Relaxed structures: Nd2O2S

Films of Nd2O2S with (11-20) faces were cut to different thicknesses. Each has the bulk's composition, and bare surfaces. The in-plane lattice was held at the bulk's, and all atoms relaxed.

Nd2O2S (P-3m1), spin-polarized, relaxed in PBEsol:
{"group": "P-3m1", "cell": {"a": 3.888, "c": 6.695}, "sites": [["Nd", "2d", "1/3", "2/3", 0.2806], ["O", "2d", "1/3", "2/3", 0.6277], ["S", "1a", 0, 0, 0]]}

Nd2O2S (P-3m1), spin-polarized, relaxed in r2SCAN:
{"group": "P-3m1", "cell": {"a": 3.931, "c": 6.811}, "sites": [["Nd", "2d", "1/3", "2/3", 0.2805], ["O", "2d", "1/3", "2/3", 0.6291], ["S", "1a", 0, 0, 0]]}

The (11-20) surface of Nd2O2S (P-3m1), 3.9 Å film, spin-polarized, relaxed in PBEsol:
10
Lattice="6.6954 0 0 0 6.7339 0 0 0 14.9439" pbc="T T F"
S 0 3.367 6.454
O 2.55 1.061 6.58
O 4.146 5.672 6.58
Nd 4.809 1.092 6.728
Nd 1.886 5.642 6.728
Nd 1.886 2.275 8.215
Nd 4.809 4.459 8.215
O 4.146 2.305 8.364
O 2.55 4.428 8.364
S 0 0 8.49

The (11-20) surface of Nd2O2S (P-3m1), 3.9 Å film, spin-polarized, relaxed in r2SCAN:
10
Lattice="6.8137 0 0 0 6.8084 0 0 0 14.9439" pbc="T T F"
S 0 3.404 6.428
O 2.601 1.07 6.581
O 4.212 5.739 6.581
Nd 4.891 1.104 6.73
Nd 1.923 5.705 6.73
Nd 1.923 2.301 8.214
Nd 4.891 4.508 8.214
O 4.212 2.334 8.362
O 2.601 4.474 8.362
S 0 0 8.516
